Orthorhombic Tl2GeBr2I4 from first principles

This crystal was derived from Cs2SnBr2I4 (Imm2; itself made from Cs2SnI6 by substitution) by replacing Cs by Tl, then replacing Sn by Ge.

VASP relaxed the cell in rev-vdW-DF2, with PBE PAW potentials (Ge_d, Br, I, Tl_d), a 500 eV cutoff, Gaussian smearing of 0.1 eV.

Computing times, on virtual CPUs of a shared server
Method | k-points | One run
rev-vdW-DF2 (VASP) | 5×5×5 | 2.4 min on 12 CPUs
One run is the wall time to compute the 9-atom cell from scratch, at fixed geometry with those k-points, plus any analysis of its bands, orbitals and charges, which differs between methods.

A machine-learned potential finds that this structure, once disturbed, distorts and gains at least 19 meV per atom. The density of states is a broadened average over interpolated bands, and can be 20% or more from the value at the Fermi level itself. The orbitals' densities at the program's own Fermi level add up to more than the rev-vdW-DF2 density of states. Two such values in three are over 10% too low, and some by half. The formation energy's elemental references include the Br2 molecule and the I2 molecule.

The crystal is orthorhombic (Imm2). Its primitive cell in POSCAR format:
Tl2GeBr2I4
1.0
5.5337 3.7489 -3.8138
-5.5337 3.7489 3.8138
5.5337 -3.7489 3.8138
Br Ge I Tl
2 1 4 2
Direct
0.7484 0.513 0.7646
0.7484 0.9837 0.2354
0.9886 0.9886 0
0.7455 0.9956 0.7499
0.2493 0.5053 0.256
0.2457 0.9956 0.2501
0.2493 0.9932 0.744
0.2923 0.5125 0.7798
0.7328 0.5125 0.2202

Formation energy (eV/atom): rev-vdW-DF2 gives −0.717
Volume per atom (Å³): rev-vdW-DF2 gives 35.16
Density of states at E_F (states/eV per atom): rev-vdW-DF2 gives 0.20

It has no band gap in rev-vdW-DF2, and the states at the Fermi level are mainly I p.

At 0 K, local-orbital rev-vdW-DF2 in the program CP2K finds it unstable, with imaginary vibration at the zone centre (down to 27i cm⁻¹).